Relaxed structures: Zr2MnIr2CuAl2

Biaxial strain was applied to Zr2MnIr2CuAl2 in the (100) plane. Positive strain is tensile. Indices refer to the conventional cell of the ordered crystal (Fmm2). On the tetragonal axes of the simpler crystal in which Cu and Ir aren't told apart, (100) is of the type {100}. The atoms and the rest of the lattice relaxed, so that the only stress is the imposed one.

Zr2MnIr2CuAl2 (Fmm2), +0.75% biaxial strain in the (100) plane, relaxed in r2SCAN (VASP):
{"group": "Fmm2", "cell": {"a": 8.659, "b": 8.861, "c": 12.757}, "sites": [["Al", "8c", 0, 0.2445, 0.3786], ["Al", "8d", 0.2497, 0, 0.1214], ["Cu", "4a", 0, 0, 0.0081], ["Cu", "4a", 0, 0, 0.7407], ["Ir", "4a", 0, 0, 0.2519], ["Ir", "4a", 0, 0, 0.499], ["Ir", "8b", 0.25, 0.25, 0.2509], ["Mn", "8b", 0.25, 0.25, 0.4994], ["Zr", "8c", 0, 0.25, 0.1207], ["Zr", "8d", 0.2414, 0, 0.8792]]}

Zr2MnIr2CuAl2 (Fmm2), +0.75% biaxial strain in the (100) plane, relaxed in PBEsol (VASP):
{"group": "Fmm2", "cell": {"a": 8.626, "b": 8.811, "c": 12.658}, "sites": [["Al", "8c", 0, 0.2463, 0.3782], ["Al", "8d", 0.2496, 0, 0.1218], ["Cu", "4a", 0, 0, 0.0073], ["Cu", "4a", 0, 0, 0.7412], ["Ir", "4a", 0, 0, 0.2522], ["Ir", "4a", 0, 0, 0.4992], ["Ir", "8b", 0.25, 0.25, 0.2506], ["Mn", "8b", 0.25, 0.25, 0.4996], ["Zr", "8c", 0, 0.2495, 0.1201], ["Zr", "8d", 0.2415, 0, 0.8797]]}

Zr2MnIr2CuAl2 (Fmm2), +1.5% biaxial strain in the (100) plane, relaxed in r2SCAN (VASP):
{"group": "Fmm2", "cell": {"a": 8.607, "b": 8.927, "c": 12.852}, "sites": [["Al", "8c", 0, 0.2435, 0.3787], ["Al", "8d", 0.2496, 0, 0.1213], ["Cu", "4a", 0, 0, 0.0092], ["Cu", "4a", 0, 0, 0.7396], ["Ir", "4a", 0, 0, 0.2515], ["Ir", "4a", 0, 0, 0.4993], ["Ir", "8b", 0.25, 0.25, 0.2514], ["Mn", "8b", 0.25, 0.25, 0.4991], ["Zr", "8c", 0, 0.2499, 0.6207], ["Zr", "8d", 0.241, 0, 0.879]]}

Zr2MnIr2CuAl2 (Fmm2), +1.5% biaxial strain in the (100) plane, relaxed in PBEsol (VASP):
{"group": "Fmm2", "cell": {"a": 8.57, "b": 8.877, "c": 12.753}, "sites": [["Al", "8c", 0, 0.2452, 0.3785], ["Al", "8d", 0.2494, 0, 0.1217], ["Cu", "4a", 0, 0, 0.0084], ["Cu", "4a", 0, 0, 0.74], ["Ir", "4a", 0, 0, 0.2518], ["Ir", "4a", 0, 0, 0.4994], ["Ir", "8b", 0.25, 0.25, 0.2511], ["Mn", "8b", 0.25, 0.25, 0.4994], ["Zr", "8c", 0, 0.2497, 0.12], ["Zr", "8d", 0.2411, 0, 0.8795]]}

Zr2MnIr2CuAl2 (Fmm2), +2.25% biaxial strain in the (100) plane, relaxed in r2SCAN (VASP):
{"group": "Fmm2", "cell": {"a": 8.554, "b": 8.993, "c": 12.947}, "sites": [["Al", "8c", 0, 0.2424, 0.3788], ["Al", "8d", 0.2495, 0, 0.1212], ["Cu", "4a", 0, 0, 0.0102], ["Cu", "4a", 0, 0, 0.7384], ["Ir", "4a", 0, 0, 0.2511], ["Ir", "4a", 0, 0, 0.4995], ["Ir", "8b", 0.25, 0.25, 0.2519], ["Mn", "8b", 0.25, 0.25, 0.4989], ["Zr", "8c", 0, 0.2497, 0.6207], ["Zr", "8d", 0.2405, 0, 0.8788]]}

Zr2MnIr2CuAl2 (Fmm2), +2.25% biaxial strain in the (100) plane, relaxed in PBEsol (VASP):
{"group": "Fmm2", "cell": {"a": 8.514, "b": 8.942, "c": 12.847}, "sites": [["Al", "8c", 0, 0.2442, 0.3787], ["Al", "8d", 0.2493, 0, 0.1216], ["Cu", "4a", 0, 0, 0.0094], ["Cu", "4a", 0, 0, 0.7389], ["Ir", "4a", 0, 0, 0.2513], ["Ir", "4a", 0, 0, 0.4997], ["Ir", "8b", 0.25, 0.25, 0.2516], ["Mn", "8b", 0.25, 0.25, 0.4992], ["Zr", "8c", 0, 0.2499, 0.12], ["Zr", "8d", 0.2407, 0, 0.8792]]}

Zr2MnIr2CuAl2 (Fmm2), +2.25% biaxial strain in the (100) plane, other dimensions held, relaxed in r2SCAN (VASP):
{"group": "Fmm2", "cell": {"a": 8.713, "b": 8.993, "c": 12.947}, "sites": [["Al", "8c", 0, 0.2433, 0.3788], ["Al", "8d", 0.2496, 0, 0.121], ["Cu", "4a", 0, 0, 0.0085], ["Cu", "4a", 0, 0, 0.7401], ["Ir", "4a", 0, 0, 0.2512], ["Ir", "4a", 0, 0, 0.4994], ["Ir", "8b", 0.25, 0.25, 0.2513], ["Mn", "8b", 0.25, 0.25, 0.4995], ["Zr", "8c", 0, 0.2497, 0.6211], ["Zr", "8d", 0.2426, 0, 0.8787]]}

Zr2MnIr2CuAl2 (Fmm2), +2.25% biaxial strain in the (100) plane, other dimensions held, relaxed in PBEsol (VASP):
{"group": "Fmm2", "cell": {"a": 8.684, "b": 8.942, "c": 12.847}, "sites": [["Al", "8c", 0, 0.245, 0.3785], ["Al", "8d", 0.2494, 0, 0.1215], ["Cu", "4a", 0, 0, 0.0076], ["Cu", "4a", 0, 0, 0.7408], ["Ir", "4a", 0, 0, 0.2516], ["Ir", "4a", 0, 0, 0.4997], ["Ir", "8b", 0.25, 0.25, 0.251], ["Mn", "8b", 0.25, 0.25, 0.4995], ["Zr", "8c", 0, 0.2499, 0.1205], ["Zr", "8d", 0.2428, 0, 0.8792]]}
